Relaxed structures: MgHg2Zn2Se5

In MgHg2Zn2Se5, every Zn atom was replaced by Be or Pb. Each began in the structure of MgHg2Zn2Se5, and the atoms and the lattice relaxed within its symmetry.

MgHg2Zn2Se5 (I-4m2), relaxed in PBEsol (Quantum ESPRESSO):
{"group": "I-4m2", "cell": {"a": 4.158, "c": 29.56}, "sites": [["Hg", "4e", 0, 0, 0.1053], ["Mg", "2b", 0, 0, 0.5], ["Se", "2c", 0, 0.5, 0.25], ["Se", "4f", 0, 0.5, 0.0503], ["Se", "4f", 0, 0.5, 0.6604], ["Zn", "4e", 0, 0, 0.2951]]}

MgHg2Pb2Se5 (I-4m2), unstable to distortion according to a learned potential, relaxed in PBEsol (Quantum ESPRESSO):
{"group": "I-4m2", "cell": {"a": 4.42, "c": 32.563}, "sites": [["Hg", "4e", 0, 0, 0.0871], ["Mg", "2b", 0, 0, 0.5], ["Pb", "4e", 0, 0, 0.3086], ["Se", "2c", 0, 0.5, 0.25], ["Se", "4f", 0, 0.5, 0.0411], ["Se", "4f", 0, 0.5, 0.6333]]}

MgHg2Pb2Se5 (I-4m2), unstable to distortion according to a learned potential, relaxed in r2SCAN (VASP):
{"group": "I-4m2", "cell": {"a": 4.451, "c": 32.866}, "sites": [["Hg", "4e", 0, 0, 0.0864], ["Mg", "2b", 0, 0, 0.5], ["Pb", "4e", 0, 0, 0.3088], ["Se", "2c", 0, 0.5, 0.25], ["Se", "4f", 0, 0.5, 0.0402], ["Se", "4f", 0, 0.5, 0.6329]]}
